Crystal record: AgBGeO4 (I-4)

The starting structure is a calculated one from the Open Quantum Materials Database.

The geometry is from r2SCAN (our DFT code, 500 eV cutoff) under symmetry constraints. Single-point runs followed with G0W0@PBEsol (VASP). Values from PBEsol (VASP) follow a separate relaxation.

Computing times, on virtual CPUs of a shared AMD EPYC server
Method | k-points | One run
r2SCAN (our DFT code) | 11×11×11 | 2.1 min on 1 CPU
r2SCAN (VASP) | 11×11×11 | not given
PBEsol (VASP) | 11×11×11 | not given
r2SCAN+rVV10 (VASP) | 11×11×11 | not given
MS-PBEl (VASP) | 11×11×11 | not given
HSE06 (our DFT code) | 6×6×6 | 52 s on 2 CPUs
DSH (VASP) | 6×6×6 | not given
G0W0@PBEsol (VASP) | 4×4×4 | not given
evGW0@PBEsol (VASP) | 4×4×4 | not given
RPA@r2SCAN (VASP) | n/a | not given
One run is the wall time to compute the 7-atom cell from scratch, at fixed geometry with those k-points, plus any analysis of its bands, orbitals and charges, which differs between methods. One run of DSH (VASP) leaves out the run for its permittivity. The RPA's time for a cell covers about twenty starts of its program, on the primitive cell and several k-meshes, which count as one run.

The G0W0@PBEsol gap is rough, as its basis and k-mesh aren't fully converged.

The crystal is tetragonal (I-4). Its primitive cell in JSON:
{"lattice_angstrom": [[-2.436, 2.436, 3.517], [2.436, -2.436, 3.517], [2.436, 2.436, -3.517]], "species": ["B", "O", "O", "O", "O", "Ge", "Ag"], "fractional": [[0.25, 0.75, 0.5], [0.2432, 0.6413, 0.1553], [0.3587, 0.514, 0.6019], [0.486, 0.0879, 0.8447], [0.9121, 0.7568, 0.3981], [0.5, 0.5, 0.0], [0.0, 0.0, 0.0]]}

Method | Band gap (eV) | Formation energy (eV/atom) | Volume per atom (Å³) | Harmonic-mean electron mass (m_e)
r2SCAN | 2.27 | −1.696 | 11.93 | 0.403
G0W0@PBEsol | 3.95 | n/a | n/a | n/a
PBEsol | 1.56 | −1.624 | 11.84 | 0.382

In r2SCAN the gap is indirect; the valence edge is mainly Ag d and O p; the conduction edge is mainly Ag s and O s. The self-consistent evGW0@PBEsol in the program VASP gives a band gap of 4.32 eV. The hybrid DSH in the program VASP disagrees on the band gap, giving 5.52 eV. The cohesive energies that follow leave out zero-point motion and spin-orbit coupling. Auxiliary-field quantum Monte Carlo (AFQMC, in our DFT code with VASP) gives a cohesive energy of 5.17 ± 0.08 eV/atom at the r2SCAN geometry, while PBEsol gives 5.50, r2SCAN gives 5.12, Hartree-Fock gives 3.29 and the RPA on Hartree-Fock's orbitals gives 4.75.

At 0 K, the machine-learned potential MACE-MPA-0 finds no imaginary vibration in a supercell of 56 atoms. The RPA's numerical error is about 5 meV per atom in a crystal with a clear gap and 15 in one without, or at times three times that, so it doesn't resolve smaller differences. In RPA@r2SCAN (VASP), at the r2SCAN geometry, this crystal's formation energy from the elements is −1.743 eV/atom.